Relaxed structures: Ni3Fe

The amount of Zn in Ni3Fe was varied, by putting it in place of one Fe atom in cells of 32 and 16 atoms. In each cell the atoms and the lattice relaxed.

Zn substituting for Fe in Ni3Fe (Pm-3m), 12.5% Zn, spin-polarized, relaxed in PBEsol (VASP):
{"group": "Pm-3m", "cell": {"a": 6.978}, "sites": [["Fe", "1b", 0.5, 0.5, 0.5], ["Fe", "3c", 0, 0.5, 0.5], ["Fe", "3d", 0, 0, 0.5], ["Ni", "12i", 0, 0.2527, 0.2527], ["Ni", "12j", 0.2505, 0.2505, 0.5], ["Zn", "1a", 0, 0, 0]]}

Zn substituting for Fe in Ni3Fe (Pm-3m), 25% Zn, spin-polarized, relaxed in PBEsol (VASP):
{"group": "Im-3m", "cell": {"a": 6.984}, "sites": [["Fe", "6b", 0, 0, 0.5], ["Ni", "24h", 0, 0.2521, 0.2521], ["Zn", "2a", 0, 0, 0]]}
